Relaxed structures: Sr2CdO3

In Sr2CdO3, a fraction x of the Cd atoms was replaced by Ca. Every composition used one cell of 12 atoms with 2 of these sites, and the atoms and the lattice relaxed.

Sr2CdO3 (started in P-3m1), relaxed in OFR2 (VASP):
{"group": "C2/m", "cell": {"a": 6.166, "b": 3.561, "c": 8.445, "beta": 90.01}, "sites": [["Cd", "2a", 0, 0, 0], ["O", "2c", 0, 0, 0.5], ["O", "4i", 0.1668, 0.5, 0.8481], ["Sr", "4i", 0.1666, 0.5, 0.3219]]}

Sr4CaCdO6 (C2/m), relaxed in PBEsol (our DFT code):
{"group": "C2/m", "cell": {"a": 18.209, "b": 3.535, "c": 6.126, "beta": 109.36}, "sites": [["Ca", "2a", 0, 0, 0], ["Cd", "2d", 0, 0.5, 0.5], ["O", "4i", 0.0767, 0, 0.4091], ["O", "4i", 0.078, 0.5, 0.9184], ["O", "4i", 0.2498, 0, 0.2504], ["Sr", "4i", 0.1617, 0, 0.8279], ["Sr", "4i", 0.1632, 0.5, 0.3321]]}

Sr4CaCdO6 (C2/m), relaxed in r2SCAN (our DFT code):
{"group": "C2/m", "cell": {"a": 18.35, "b": 3.556, "c": 6.162, "beta": 109.39}, "sites": [["Ca", "2a", 0, 0, 0], ["Cd", "2d", 0, 0.5, 0.5], ["O", "4i", 0.0764, 0, 0.4092], ["O", "4i", 0.0776, 0.5, 0.9163], ["O", "4i", 0.2497, 0, 0.2505], ["Sr", "4i", 0.1618, 0, 0.8279], ["Sr", "4i", 0.1631, 0.5, 0.3318]]}

Sr4CaCdO6 (C2/m), relaxed in OFR2 (VASP):
{"group": "C2/m", "cell": {"a": 18.263, "b": 3.547, "c": 6.142, "beta": 109.4}, "sites": [["Ca", "2a", 0, 0, 0], ["Cd", "2d", 0, 0.5, 0.5], ["O", "4i", 0.0767, 0, 0.4086], ["O", "4i", 0.0778, 0.5, 0.9176], ["O", "4i", 0.2498, 0, 0.2503], ["Sr", "4i", 0.1617, 0, 0.8279], ["Sr", "4i", 0.1632, 0.5, 0.332]]}

Sr4CaCdO6 (C2/m), relaxed in LDA (SIESTA):
{"group": "C2/m", "cell": {"a": 18.0, "b": 3.497, "c": 6.055, "beta": 109.4}, "sites": [["Ca", "2a", 0, 0, 0], ["Cd", "2d", 0, 0.5, 0.5], ["O", "4i", 0.0763, 0, 0.4086], ["O", "4i", 0.0774, 0.5, 0.9169], ["O", "4i", 0.2497, 0, 0.25], ["Sr", "4i", 0.1617, 0, 0.8277], ["Sr", "4i", 0.163, 0.5, 0.3319]]}
